Relaxed structures: Mg3MoN4

One point defect at a time was put into Mg3MoN4: N vacancy (site 2 of 3); Mg vacancy (site 2 of 2). The perfect cell has 48 atoms. Its lattice was held, and the atoms relaxed.

Mg3MoN4 (C2/m), relaxed in r2SCAN:
{"group": "C2/m", "cell": {"a": 9.078, "b": 7.122, "c": 6.026, "beta": 90.47}, "sites": [["Mg", "4i", 0.1138, 0, 0.3237], ["Mg", "8j", 0.1176, 0.2677, 0.8317], ["Mo", "4i", 0.1684, 0.5, 0.3304], ["N", "4i", 0.1248, 0, 0.6821], ["N", "4i", 0.1432, 0.5, 0.6337], ["N", "8j", 0.1234, 0.2755, 0.18]]}

A neutral N vacancy (site 2 of 3) in Mg3MoN4 (C2/m), 48-atom cell, spin-polarized, relaxed in r2SCAN:
47
Lattice="-4.4809 3.561 -6.0323 4.5975 3.561 -6.0196 0.0583 -7.122 -6.026" pbc="T T T"
Mg 1.155 -0.001 -16.043
Mg -0.84 -0.004 -13.98
N 1.328 -0.007 -13.994
N -1.012 1.956 -13.159
N -1.015 -1.957 -13.14
Mg 1.247 -1.868 -13.096
Mg 1.255 1.863 -13.111
Mg -0.953 1.913 -11.06
N 1.18 -1.984 -10.968
Mg -0.985 -1.916 -11.035
Mg 3.59 -1.681 -11.023
N 1.227 1.971 -10.988
Mg -0.952 5.235 -11.029
N -3.284 -1.637 -10.945
N 1.251 5.202 -10.95
N 3.455 -3.565 -10.077
Mo -2.915 0.003 -10.064
N -1.038 0.006 -10.144
Mg 1.128 0.004 -10.119
Mo 1.62 3.562 -10.062
Mo 1.575 -3.564 -10.042
N 3.329 -0.007 -9.858
N -1.207 3.57 -9.863
N 1.215 -3.569 -8.215
N -3.175 0.015 -8.248
N 1.355 3.55 -8.242
Mo -1.259 -3.569 -7.983
Mg -0.953 0.022 -7.991
N 1.215 0.016 -7.954
Mo 3.092 0.001 -8.024
N -3.323 3.55 -7.961
Mg 3.582 3.542 -7.981
Mo -1.447 3.564 -8.029
N -1.045 -5.22 -7.106
N -1.043 -1.911 -7.14
N 3.485 1.598 -7.093
N -1.058 1.967 -7.105
Mg 1.147 -5.246 -7.016
Mg 1.145 -1.884 -7.036
Mg -3.399 1.66 -7.035
Mg 1.128 1.909 -7.034
Mg -1.025 -1.902 -5.031
Mg -1.055 1.923 -4.998
N 1.162 -1.964 -4.944
N 1.118 1.974 -4.935
N -1.1 0.003 -4.109
Mg 1.065 -0.002 -4.077

A neutral N vacancy (site 2 of 3) in Mg3MoN4 (C2/m), 48-atom cell, spin-polarized, relaxed in PBEsol:
47
Lattice="-4.444 3.5645 -6.0513 4.5435 3.5645 -6.0265 0.0498 -7.129 -6.0389" pbc="T T T"
Mg 1.127 -0.002 -16.091
Mg -0.862 -0.003 -14.013
N 1.321 -0.005 -14.043
N -1.02 -1.948 -13.171
N -1.017 1.947 -13.188
Mg 1.216 -1.866 -13.123
Mg 1.224 1.862 -13.131
Mg -1 -1.914 -11.058
Mg -0.974 1.903 -11.084
Mg -0.971 5.244 -11.061
N 1.164 -1.98 -10.996
Mg 3.528 -1.686 -11.046
N -3.266 -1.644 -10.976
N 1.207 1.962 -11.006
N 1.223 5.21 -10.972
N -1.052 0.001 -10.152
Mo 1.528 -3.565 -10.065
N 3.407 -3.569 -10.084
Mo -2.93 0.001 -10.085
Mg 1.11 0.001 -10.132
Mo 1.558 3.565 -10.079
N 3.32 -0.009 -9.881
N -1.171 3.573 -9.892
N -3.192 0.013 -8.262
N 1.294 3.556 -8.253
N 1.151 -3.571 -8.233
Mo -1.407 3.566 -8.052
Mo -1.237 -3.571 -7.999
Mg -0.96 0.018 -8.009
N 1.203 0.01 -7.978
Mo 3.084 0.001 -8.041
Mg 3.53 3.549 -7.997
N -3.289 3.558 -7.992
N -1.046 -5.22 -7.124
N -1.044 -1.916 -7.15
N 3.436 1.609 -7.107
Mg -3.361 1.672 -7.054
N -1.059 1.962 -7.12
Mg 1.144 -5.254 -7.031
Mg 1.142 -1.882 -7.047
Mg 1.123 1.901 -7.049
Mg -1.031 -1.896 -5.038
Mg -1.061 1.92 -5.008
N 1.15 -1.957 -4.949
N 1.107 1.973 -4.948
N -1.106 0.005 -4.109
Mg 1.058 0.001 -4.08

A neutral Mg vacancy (site 2 of 2) in Mg3MoN4 (C2/m), 48-atom cell, spin-polarized, relaxed in r2SCAN:
47
Lattice="-4.4809 3.561 -6.0323 4.5975 3.561 -6.0196 0.0583 -7.122 -6.026" pbc="T T T"
Mg -0.942 -0.02 -14.022
N 1.276 0.013 -14.004
N -0.954 -1.952 -13.16
Mg 1.225 -1.873 -13.088
N -1.008 1.929 -13.125
Mg 1.188 1.878 -13.052
Mg -1.057 -1.878 -11.078
Mg 3.723 -1.641 -11.1
Mg -0.979 5.222 -11.053
N 1.169 -1.938 -11.024
Mg -0.972 1.898 -11.021
N 1.222 5.164 -10.951
N 1.226 1.953 -10.947
N -3.276 -1.599 -10.803
N 3.501 -3.54 -10.166
Mg -3.422 -3.569 -10.103
Mo 1.618 -3.525 -10.124
N -1.025 0.011 -10.089
Mg 1.117 -0.025 -10.093
Mo 1.628 3.559 -10.056
Mo -2.901 0.002 -10.006
N -1.172 -3.562 -9.871
N -1.196 3.575 -9.86
N 3.336 -0.035 -9.833
N 1.323 -3.472 -8.339
N -3.161 -0.01 -8.167
N 1.375 3.573 -8.228
Mo -1.424 -3.566 -8.016
Mo 3.085 -0.021 -8.002
N -3.309 3.5 -7.987
Mo -1.493 3.564 -8.027
Mg -0.943 -0.014 -7.939
N 1.215 -0.016 -7.926
N -1.143 -5.155 -7.127
N -1.046 -1.98 -7.077
N 3.491 1.596 -7.122
Mg 1.141 1.909 -7.059
N -1.05 1.966 -7.11
Mg 1.134 -1.947 -7
Mg -3.399 1.642 -7.019
Mg -1.011 -1.92 -4.984
Mg -1.007 1.901 -5.02
N 1.16 1.954 -4.974
N 1.155 -1.96 -4.92
N -1.096 0.002 -4.102
Mg 1.071 0.008 -4.102
Mg -0.94 0.057 -1.936

A neutral Mg vacancy (site 2 of 2) in Mg3MoN4 (C2/m), 48-atom cell, spin-polarized, relaxed in PBEsol:
47
Lattice="-4.444 3.5645 -6.0513 4.5435 3.5645 -6.0265 0.0498 -7.129 -6.0389" pbc="T T T"
Mg -0.974 -0.038 -14.044
N 1.254 0.012 -14.038
N -0.946 -1.963 -13.193
N -1.018 1.926 -13.154
Mg 1.19 -1.879 -13.113
Mg 1.168 1.87 -13.075
Mg -1.063 -1.875 -11.12
Mg 3.632 -1.652 -11.126
Mg -0.993 5.233 -11.076
N 1.174 -1.927 -11.037
Mg -0.987 1.894 -11.046
N 1.206 1.944 -10.97
N 1.198 5.168 -10.974
N -3.272 -1.603 -10.835
N 3.444 -3.547 -10.164
Mg -3.398 -3.575 -10.129
Mo 1.566 -3.529 -10.128
N -1.04 0.007 -10.102
Mg 1.101 -0.025 -10.11
Mo 1.578 3.559 -10.072
Mo -2.915 -0.002 -10.031
N -1.16 -3.556 -9.908
N 3.333 -0.028 -9.851
N -1.148 3.578 -9.881
N 1.245 -3.48 -8.343
N -3.184 -0.01 -8.188
N 1.34 3.567 -8.242
Mo -1.392 -3.563 -8.053
Mg -0.952 -0.007 -7.957
N 1.203 -0.013 -7.953
Mo 3.074 -0.018 -8.017
N -3.283 3.507 -8.024
Mo -1.466 3.579 -8.038
N -1.13 -5.16 -7.159
N -1.054 -1.967 -7.1
N 3.444 1.604 -7.128
Mg 1.128 1.905 -7.064
N -1.053 1.965 -7.121
Mg 1.124 -1.938 -7.017
Mg -3.356 1.657 -7.041
Mg -1.02 -1.913 -5.004
Mg -1.016 1.9 -5.033
N 1.151 1.948 -4.974
N 1.145 -1.958 -4.933
N -1.094 0.002 -4.111
Mg 1.063 0.005 -4.105
Mg -0.934 0.056 -1.946
